Monoclinic NaLi3Nb4O12 from first principles

NaLi3Nb4O12 was derived from LiNbO3 (C2/c) by replacing 25% of the Li by Na in an ordered pattern.

r2SCAN: meta-GGA DFT (our DFT code), gave the structure
PBEsol: plane-wave DFT (our DFT code), relaxed for itself

Computing times, on virtual CPUs of a shared Intel Xeon (Granite Rapids) server
Method | k-points | One run
r2SCAN (our DFT code) | 4×4×2 | 2.3 min on 1 CPU
PBEsol (our DFT code) | 4×4×2 | 1.9 min on 1 CPU
SCAN (VASP) | 4×4×2 | not given
One run is the wall time to compute the 20-atom cell from scratch, at fixed geometry with those k-points, plus any analysis of its bands, orbitals and charges, which differs between methods.

An atom moved by 1.4 Å as the cell relaxed, so its bonds may not be those that it was built with. The cell's proportions changed by 42% as it relaxed.

data_NaLi3Nb4O12
_symmetry_space_group_name_H-M 'C2'
_symmetry_Int_Tables_number 5
_cell_length_a 5.303
_cell_length_b 9.138
_cell_length_c 10.087
_cell_angle_alpha 90
_cell_angle_beta 97.58
_cell_angle_gamma 90
loop_
_atom_site_label
_atom_site_fract_x
_atom_site_fract_y
_atom_site_fract_z
Na1 0 0.4911 0.5
Li1 0 0.9085 0
Li2 0 0.157 0.5
Li3 0 0.5932 0
O1 0.1474 0.2955 0.3593
O2 0.1969 0.7949 0.1347
O3 0.2986 0.4879 0.1307
O4 0.0743 0.9993 0.3597
O5 0.233 0.1815 0.1381
O6 0.3291 0.1838 0.636
Nb1 0.4469 0.3226 0.278
Nb2 0.0627 0.1596 0.7825

At 0 K, r2SCAN finds no imaginary vibration at the zone centre.

Property | r2SCAN | PBEsol
Band gap (eV) | 4.43 | 3.99
Formation energy (eV/atom) | −2.741 | −2.578
Volume per atom (Å³) | 12.11 | 12.09
Mean static permittivity | 19.8 | 18.7

In r2SCAN the gap is nearly direct; the valence edge is mainly O p; the conduction edge is mainly Nb d. The machine-learned potential MACE-MPA-0+D3(BJ) has no result, as it relaxes the crystal to another structure.